Crystal record: Mn5Co6In (Cmmm)

This crystal was built from Mn5Co6Al (Cmmm) by replacing Al by In.

VASP relaxed the cell in PBEsol, with PBE PAW potentials (Mn_pv, Co, In_d), a 500 eV cutoff, Gaussian smearing of 0.1 eV. A copy was also relaxed with the machine-learned potential SevenNet-l3i5.

Computing times, on virtual CPUs of a shared Intel Xeon server
Method | k-points | One run
PBEsol (VASP) | 9×9×6 | 4.9 min on 16 CPUs
r2SCAN (VASP) | 9×9×6 | 26 min on 16 CPUs
SevenNet-l3i5 | n/a | under 1 s on 1 CPU
One run is the wall time to compute the 12-atom cell from scratch, at fixed geometry with those k-points, plus any analysis of its bands, orbitals and charges, which differs between methods.

The formation energy's elemental references include antiferromagnetic fcc Mn. The density of states is a broadened average over interpolated bands, and can be 20% or more from the value at the Fermi level itself. The spins were started parallel, and another order may lie lower.

data_Mn5Co6In
_symmetry_space_group_name_H-M 'Cmmm'
_symmetry_Int_Tables_number 65
_cell_length_a 4.015
_cell_length_b 12.063
_cell_length_c 5.753
_cell_angle_alpha 90
_cell_angle_beta 90
_cell_angle_gamma 90
loop_
_atom_site_label
_atom_site_fract_x
_atom_site_fract_y
_atom_site_fract_z
In1 0 0 0.5
Mn1 0 0 0
Mn2 0 0.3335 0
Mn3 0 0.333 0.5
Co1 0 0.5 0.2273
Co2 0 0.1725 0.2381

Property | Method and value
Formation energy (eV/atom) | PBEsol gives 0.033, SevenNet-l3i5 gives 0.041
Spin moment per atom (μB) | PBEsol gives 1.67
Volume per atom (Å³) | PBEsol gives 11.61, SevenNet-l3i5 gives 12.54
Bulk modulus (GPa) | SevenNet-l3i5 gives 117
Density of states within 0.4 eV of E_F (states/eV per atom) | PBEsol gives 0.76

It has no band gap in PBEsol, and the states at the Fermi level are mainly Mn d and Co d. In Quantum ESPRESSO, PBEsol gives a density of states within 0.4 eV of E_F of 0.84 states/eV per atom.

At 0 K, SevenNet-l3i5 finds no imaginary vibration at the zone centre. In PBEsol it is unstable against its elements.